Relaxed structures: WMoN2

In WMoN2, every Mo atom was replaced by V or Zr. Each began in the structure of WMoN2, and the atoms and the lattice relaxed within its symmetry.

WZrN2 (P63/mmc), held on the lattice of WMoN2, relaxed in PBE (VASP):
{"group": "P6_3/mmc", "cell": {"a": 2.857, "c": 11.538}, "sites": [["N", "4f", "1/3", "2/3", 0.1177], ["W", "2a", 0, 0, 0], ["Zr", "2b", 0, 0, 0.25]]}
